Relaxed structures: MgGeF6

In MgGeF6, every Mg atom was replaced by Ca or Zn. Each began in the structure of MgGeF6, and the atoms and the lattice relaxed within its symmetry.

CaGeF6 (P-31c), relaxed in PBEsol (GPAW):
{"group": "P-31c", "cell": {"a": 5.199, "c": 9.62}, "sites": [["Ca", "2c", "1/3", "2/3", 0.25], ["F", "12i", 0.017, 0.2931, 0.1095], ["Ge", "2b", 0, 0, 0]]}
